Relaxed structures: Ti4Co3Pd

Films of Ti4Co3Pd with (11-20) faces were cut to different thicknesses. Each has the bulk's composition, and bare surfaces. Indices refer to the conventional cell of the ordered crystal (R-3m). On the cubic axes of the simpler crystal in which Co and Pd aren't told apart, (11-20) is of the type {110}. The in-plane lattice was held at the bulk's, and all atoms relaxed.

The (11-20) surface of Ti4Co3Pd (R-3m), 4.2 Å film, spin-polarized, relaxed in PBEsol:
16
Lattice="7.3206 0.0005 0 -2.4463 6.9088 0 0 0 15.1159" pbc="T T F"
Pd 3.66 0 6.531
Ti 6.197 0.96 6.452
Ti 3.746 2.716 6.489
Ti 1.128 4.193 6.489
Ti -1.323 5.949 6.452
Co 1.256 1.694 6.844
Co -1.223 3.454 6.795
Co 3.618 5.216 6.844
Co 0 0 8.321
Co 4.842 1.761 8.272
Co 0.033 5.148 8.272
Ti 2.351 0.739 8.627
Pd 2.437 3.455 8.585
Ti 2.523 6.171 8.627
Ti -0.099 2.495 8.664
Ti 4.974 4.414 8.664

The (11-20) surface of Ti4Co3Pd (R-3m), 4.2 Å film, spin-polarized, relaxed in r2SCAN (doubtful):
16
Lattice="7.4396 -0.0008 0 -2.4873 7.0245 0 0 0 15.1159" pbc="T T F"
Ti 6.288 0.933 6.458
Ti 3.786 2.732 6.451
Ti 1.166 4.292 6.451
Ti -1.336 6.091 6.458
Pd 3.72 0 6.582
Co 1.26 1.723 6.784
Co -1.244 3.512 6.753
Co 3.692 5.301 6.784
Co 4.936 1.789 8.332
Co 0.017 5.235 8.332
Co 0 0 8.363
Pd 2.476 3.512 8.534
Ti 2.41 0.779 8.665
Ti -0.092 2.579 8.658
Ti 5.044 4.445 8.658
Ti 2.542 6.244 8.665

The (11-20) surface of Ti4Co3Pd (R-3m), 6.3 Å film, spin-polarized, relaxed in PBEsol:
24
Lattice="7.3206 0.0005 0 -2.4463 6.9088 0 0 0 17.2318" pbc="T T F"
Ti 3.758 2.712 6.423
Ti 1.116 4.198 6.423
Ti 6.21 0.946 6.477
Ti -1.336 5.963 6.477
Pd 3.66 0 6.566
Co 1.228 1.68 6.772
Co -1.223 3.454 6.756
Co 3.646 5.23 6.772
Co 0 0 8.616
Ti 2.385 0.797 8.616
Co 4.889 1.787 8.616
Ti -0.037 2.549 8.616
Pd 2.437 3.455 8.616
Ti 4.911 4.361 8.616
Co -0.015 5.122 8.616
Ti 2.489 6.112 8.616
Co 1.228 1.68 10.46
Co -1.223 3.454 10.476
Co 3.646 5.23 10.46
Pd 3.66 0 10.666
Ti 6.21 0.946 10.755
Ti 3.758 2.712 10.809
Ti 1.116 4.198 10.809
Ti -1.336 5.963 10.755

The (11-20) surface of Ti4Co3Pd (R-3m), 6.3 Å film, spin-polarized, relaxed in r2SCAN (doubtful):
24
Lattice="7.4396 -0.0008 0 -2.4873 7.0245 0 0 0 17.2318" pbc="T T F"
Ti 6.298 0.927 6.438
Ti 3.798 2.72 6.39
Ti 1.154 4.303 6.39
Ti -1.346 6.097 6.438
Pd 3.72 0 6.592
Co 1.233 1.713 6.708
Co -1.244 3.512 6.707
Co 3.719 5.311 6.708
Co 0 0 8.616
Ti 2.413 0.83 8.616
Co 4.943 1.814 8.616
Ti -0.046 2.596 8.616
Pd 2.476 3.512 8.616
Ti 4.998 4.428 8.616
Co 0.009 5.209 8.616
Ti 2.539 6.193 8.616
Co 1.233 1.713 10.524
Co -1.244 3.512 10.525
Co 3.719 5.311 10.524
Pd 3.72 0 10.64
Ti 6.298 0.927 10.794
Ti 3.798 2.72 10.842
Ti 1.154 4.303 10.842
Ti -1.346 6.097 10.794

The (11-20) surface of Ti4Co3Pd (R-3m), 8.5 Å film, spin-polarized, relaxed in PBEsol:
32
Lattice="7.3206 0.0005 0 -2.4463 6.9088 0 0 0 19.3477" pbc="T T F"
Ti 3.772 2.718 6.432
Ti 1.102 4.191 6.432
Pd 3.66 0 6.54
Ti 6.212 0.958 6.488
Ti -1.338 5.951 6.488
Co 1.233 1.69 6.797
Co -1.223 3.454 6.781
Co 3.641 5.22 6.797
Co 4.891 1.759 8.528
Co -0.017 5.151 8.528
Co 0 0 8.568
Ti 2.375 0.818 8.584
Pd 2.437 3.455 8.615
Ti 2.499 6.091 8.584
Ti -0.052 2.564 8.651
Ti 4.927 4.346 8.651
Pd 3.66 0 10.732
Ti 6.15 0.891 10.696
Ti -1.276 6.018 10.696
Co 1.206 1.696 10.82
Ti 3.722 2.637 10.764
Co -1.223 3.454 10.78
Ti 1.152 4.273 10.764
Co 3.668 5.213 10.82
Co 0 0 12.566
Co 4.864 1.765 12.551
Co 0.01 5.144 12.551
Pd 2.437 3.455 12.808
Ti 2.326 0.737 12.915
Ti -0.115 2.497 12.86
Ti 4.989 4.412 12.86
Ti 2.549 6.172 12.915

The (11-20) surface of Ti4Co3Pd (R-3m), 8.5 Å film, spin-polarized, relaxed in r2SCAN (doubtful):
32
Lattice="7.4396 -0.0008 0 -2.4873 7.0245 0 0 0 19.3477" pbc="T T F"
Ti 6.299 0.931 6.433
Ti 3.804 2.729 6.355
Ti 1.148 4.295 6.355
Ti -1.347 6.092 6.433
Pd 3.72 0 6.557
Co 1.229 1.726 6.705
Co -1.244 3.512 6.707
Co 3.723 5.297 6.705
Co 0 0 8.578
Ti 2.419 0.839 8.575
Co 4.947 1.785 8.551
Ti -0.051 2.606 8.607
Pd 2.476 3.512 8.579
Ti 5.003 4.418 8.607
Co 0.005 5.239 8.551
Ti 2.534 6.185 8.575
Ti 6.247 0.906 10.741
Ti -1.294 6.118 10.741
Pd 3.72 0 10.769
Co 1.249 1.727 10.797
Ti 3.777 2.673 10.773
Co -1.244 3.512 10.77
Ti 1.175 4.351 10.773
Co 3.703 5.297 10.797
Co 0 0 12.641
Co 4.967 1.785 12.643
Co -0.014 5.239 12.643
Pd 2.476 3.512 12.79
Ti -0.103 2.58 12.915
Ti 5.055 4.444 12.915
Ti 2.392 0.783 12.992
Ti 2.561 6.241 12.992

The (11-20) surface of Ti4Co3Pd (R-3m), 10.6 Å film, spin-polarized, relaxed in PBEsol:
40
Lattice="7.3206 0.0005 0 -2.4463 6.9088 0 0 0 21.4637" pbc="T T F"
Ti 3.768 2.721 6.442
Ti 1.107 4.189 6.442
Pd 3.66 0 6.532
Ti 6.209 0.96 6.482
Ti -1.334 5.95 6.482
Co 1.221 1.688 6.804
Co -1.223 3.454 6.764
Co 3.653 5.221 6.804
Co 4.884 1.756 8.469
Co -0.009 5.154 8.469
Co 0 0 8.614
Ti 2.375 0.803 8.584
Ti 2.499 6.106 8.584
Ti -0.065 2.55 8.659
Pd 2.437 3.455 8.657
Ti 4.939 4.36 8.659
Pd 3.66 0 10.732
Ti 6.179 0.868 10.732
Co 1.232 1.697 10.732
Ti 3.786 2.598 10.732
Co -1.223 3.454 10.732
Ti 1.089 4.311 10.732
Co 3.642 5.212 10.732
Ti -1.305 6.041 10.732
Co 0 0 12.85
Ti -0.065 2.55 12.804
Pd 2.437 3.455 12.807
Ti 4.939 4.36 12.804
Ti 2.375 0.803 12.879
Ti 2.499 6.106 12.879
Co 4.884 1.756 12.995
Co -0.009 5.154 12.995
Co 1.221 1.688 14.659
Co -1.223 3.454 14.699
Co 3.653 5.221 14.659
Pd 3.66 0 14.932
Ti 6.209 0.96 14.982
Ti 3.768 2.721 15.022
Ti 1.107 4.189 15.022
Ti -1.334 5.95 14.982

The (11-20) surface of Ti4Co3Pd (R-3m), 10.6 Å film, spin-polarized, relaxed in r2SCAN (doubtful):
40
Lattice="7.4396 -0.0008 0 -2.4873 7.0245 0 0 0 21.4637" pbc="T T F"
Ti 3.809 2.731 6.332
Ti 1.144 4.293 6.332
Ti 6.303 0.934 6.41
Ti -1.35 6.09 6.41
Pd 3.72 0 6.539
Co 1.231 1.726 6.682
Co -1.244 3.512 6.691
Co 3.721 5.298 6.682
Ti 2.413 0.839 8.547
Co 4.952 1.783 8.545
Pd 2.476 3.512 8.531
Co 0 5.241 8.545
Ti 2.539 6.185 8.547
Co 0 0 8.557
Ti -0.052 2.601 8.591
Ti 5.005 4.422 8.591
Pd 3.72 0 10.732
Ti 6.262 0.896 10.732
Co 1.264 1.743 10.732
Ti 3.785 2.672 10.732
Co -1.244 3.512 10.732
Ti 1.167 4.352 10.732
Co 3.688 5.281 10.732
Ti -1.31 6.128 10.732
Co 0 0 12.907
Ti 2.413 0.839 12.917
Co 4.952 1.783 12.919
Ti -0.052 2.601 12.873
Pd 2.476 3.512 12.933
Ti 5.005 4.422 12.873
Co 0 5.241 12.919
Ti 2.539 6.185 12.917
Co 1.231 1.726 14.781
Co -1.244 3.512 14.773
Co 3.721 5.298 14.781
Pd 3.72 0 14.925
Ti 6.303 0.934 15.053
Ti 3.809 2.731 15.131
Ti 1.144 4.293 15.131
Ti -1.35 6.09 15.053
